Crystal record: CoMg4O5 (Immm)

CoMg4O5 was modelled from CoZn4O5 (Immm; itself made from ZnO by substitution) by replacing Zn by Mg.

Method
We optimised the atoms and lattice with plane-wave PBE in VASP, keeping the symmetry. For comparison we relaxed it with the machine-learned potential MACE-MPA-0.

Computing times, on virtual CPUs of a shared server
Method | k-points | One run
PBE (VASP) | 10×10×10 | 3.7 min on 6 CPUs
MACE-MPA-0 | n/a | under 1 s on 1 CPU
One run is the wall time to compute the 10-atom cell from scratch, at fixed geometry with those k-points, plus any analysis of its bands, orbitals and charges, which differs between methods.

The density of states is a broadened average over interpolated bands, and can be 20% or more from the value at the Fermi level itself. The orbitals' densities at the program's own Fermi level add up to more than the PBE density of states. Two such values in three are over 10% too low, and some by half. PBE often misses the gap of magnetic compounds like this one. Bulk CoMg4O5 was computed with parallel spins. At its relaxed geometry under PBE, one antiparallel start ends about 125 meV per magnetic atom higher, and no other order was tried.

Structure
The crystal is orthorhombic (Immm). Its primitive cell in POSCAR format:
CoMg4O5
1.0
-2.9906 0 0
0 4.2492 0
1.4953 -2.1246 -7.5246
O Co Mg
5 1 4
Direct
0.3974 0.8974 0.7948
0.8004 0.3004 0.6008
0.1996 0.6996 0.3992
0.6026 0.1026 0.2052
0 0.5 0
0 0 0
0.4009 0.4009 0.8018
0.7992 0.7992 0.5985
0.2008 0.2008 0.4015
0.5991 0.5991 0.1982

Properties
Property | PBE | MACE-MPA-0
Formation energy (eV/atom) | −2.298 | n/a
Spin moment per atom (μB) | 0.30 | n/a
Volume per atom (Å³) | 9.56 | 9.81
Bulk modulus (GPa) | n/a | 148
Density of states within 0.4 eV of E_F (states/eV per atom) | 0.30 | n/a

It has no band gap in PBE, and the states at the Fermi level are mainly Co d.

Stability
At 0 K, MACE-MPA-0 finds no imaginary vibration in a supercell of 80 atoms.